Relaxed structures: Li2VAlO4

In Li2VAlO4, one Al atom in 4 was replaced by Ga, Sn or Hg. All runs used one cell of 32 atoms, in which the atoms and the lattice relaxed.

Ga substituting for Al in Li2VAlO4 (P2/m), 1 in 4, spin-polarized, relaxed in PBE (VASP):
{"group": "C2/m", "cell": {"a": 10.219, "b": 11.438, "c": 5.876, "beta": 124.65}, "sites": [["Al", "2c", 0, 0, 0.5], ["Al", "4h", 0, 0.249, 0.5], ["Ga", "2d", 0, 0.5, 0.5], ["Li", "2a", 0, 0, 0], ["Li", "2b", 0, 0.5, 0], ["Li", "4g", 0, 0.2489, 0], ["Li", "8j", 0.2483, 0.125, 0.9983], ["O", "4i", 0.2333, 0, 0.7195], ["O", "4i", 0.2426, 0.5, 0.7255], ["O", "8j", 0.0055, 0.1252, 0.2825], ["O", "8j", 0.0071, 0.3696, 0.2764], ["O", "8j", 0.2329, 0.2504, 0.7285], ["V", "8j", 0.2487, 0.1296, 0.5003]]}

Sn substituting for Al in Li2VAlO4 (P2/m), 1 in 4, spin-polarized, relaxed in PBE (VASP):
{"group": "C2/m", "cell": {"a": 10.372, "b": 11.597, "c": 5.916, "beta": 124.71}, "sites": [["Al", "2b", 0, 0.5, 0], ["Al", "4g", 0, 0.255, 0], ["Li", "2c", 0, 0, 0.5], ["Li", "2d", 0, 0.5, 0.5], ["Li", "4h", 0, 0.2529, 0.5], ["Li", "8j", 0.2398, 0.3717, 0.9925], ["O", "4i", 0.2297, 0.5, 0.2437], ["O", "4i", 0.2455, 0, 0.262], ["O", "8j", 0.0037, 0.3752, 0.2259], ["O", "8j", 0.0071, 0.1338, 0.2432], ["O", "8j", 0.2282, 0.2485, 0.2315], ["Sn", "2a", 0, 0, 0], ["V", "8j", 0.2455, 0.3689, 0.4906]]}

Hg substituting for Al in Li2VAlO4 (P2/m), 1 in 4, spin-polarized, relaxed in PBE (VASP):
{"group": "C2/m", "cell": {"a": 10.409, "b": 11.639, "c": 5.917, "beta": 124.52}, "sites": [["Al", "2c", 0, 0, 0.5], ["Al", "4h", 0, 0.2464, 0.5], ["Hg", "2d", 0, 0.5, 0.5], ["Li", "2a", 0, 0, 0], ["Li", "2b", 0, 0.5, 0], ["Li", "4g", 0, 0.2427, 0], ["Li", "8j", 0.2414, 0.1272, 0.9907], ["O", "4i", 0.2252, 0, 0.2666], ["O", "4i", 0.2339, 0, 0.7255], ["O", "8j", 0.0073, 0.1233, 0.29], ["O", "8j", 0.0185, 0.3523, 0.2683], ["O", "8j", 0.23, 0.2509, 0.7252], ["V", "8j", 0.2477, 0.1302, 0.5036]]}
